Relaxed structures: GaAlP2

In strained GaAlP2, one P atom in 14 (next to 3 Al and 1 Ga) was replaced by Se, Sn or Te. All runs used one cell of 28 atoms, in which the atoms and the lattice normal to the strained plane relaxed.

GaAlP2 (R3m), under +4.5% of biaxial strain in the (0001) plane ({111} on the underlying cubic axes), relaxed in PBEsol (VASP):
{"group": "R3m", "cell": {"a": 4.031, "c": 18.498}, "sites": [["Al", "3a", 0, 0, 0.0017], ["Ga", "3a", 0, 0, 0.5013], ["P", "3a", 0, 0, 0.3732], ["P", "3a", 0, 0, 0.8738]]}

Se substituting for P (next to 3 Al and 1 Ga) in GaAlP2 (R3m), under +4.5% of biaxial strain in the (0001) plane ({111} on the underlying cubic axes), 1 in 14, relaxed in PBEsol (VASP):
{"group": "R3", "cell": {"a": 10.664, "c": 18.419}, "sites": [["Al", "3a", 0, 0, 0.1414], ["Al", "9b", 0.0507, 0.253, 0.8099], ["Al", "9b", 0.1424, 0.7139, 0.1413], ["Ga", "3a", 0, 0, 0.6308], ["Ga", "9b", 0.0465, 0.2365, 0.3077], ["Ga", "9b", 0.1432, 0.7146, 0.641], ["P", "3a", 0, 0, 0.2697], ["P", "9b", 0.0466, 0.2359, 0.4364], ["P", "9b", 0.0478, 0.2377, 0.9371], ["P", "9b", 0.1411, 0.715, 0.2698], ["P", "9b", 0.1428, 0.7124, 0.7696], ["Se", "3a", 0, 0, 0.77]]}

Sn substituting for P (next to 3 Al and 1 Ga) in GaAlP2 (R3m), under +4.5% of biaxial strain in the (0001) plane ({111} on the underlying cubic axes), 1 in 14, spin-polarized, relaxed in PBEsol (VASP):
{"group": "R3", "cell": {"a": 10.664, "c": 18.623}, "sites": [["Al", "3a", 0, 0, 0.1413], ["Al", "9b", 0.0534, 0.2596, 0.8081], ["Al", "9b", 0.1387, 0.7088, 0.1412], ["Ga", "3a", 0, 0, 0.6307], ["Ga", "9b", 0.0462, 0.2361, 0.3103], ["Ga", "9b", 0.1446, 0.7145, 0.6412], ["P", "3a", 0, 0, 0.2691], ["P", "9b", 0.04, 0.2304, 0.4375], ["P", "9b", 0.0487, 0.2412, 0.9359], ["P", "9b", 0.1402, 0.7149, 0.2689], ["P", "9b", 0.1436, 0.708, 0.7687], ["Sn", "3a", 0, 0, 0.7738]]}

Te substituting for P (next to 3 Al and 1 Ga) in GaAlP2 (R3m), under +4.5% of biaxial strain in the (0001) plane ({111} on the underlying cubic axes), 1 in 14, relaxed in PBEsol (VASP):
{"group": "R3", "cell": {"a": 10.664, "c": 18.571}, "sites": [["Al", "3a", 0, 0, 0.1416], ["Al", "9b", 0.0537, 0.266, 0.8121], ["Al", "9b", 0.1402, 0.7123, 0.1414], ["Ga", "3a", 0, 0, 0.6255], ["Ga", "9b", 0.0471, 0.236, 0.3089], ["Ga", "9b", 0.1438, 0.7154, 0.6405], ["P", "3a", 0, 0, 0.2695], ["P", "9b", 0.0441, 0.2326, 0.4367], ["P", "9b", 0.0489, 0.2403, 0.9379], ["P", "9b", 0.1396, 0.7154, 0.2687], ["P", "9b", 0.1436, 0.7104, 0.7684], ["Te", "3a", 0, 0, 0.77]]}
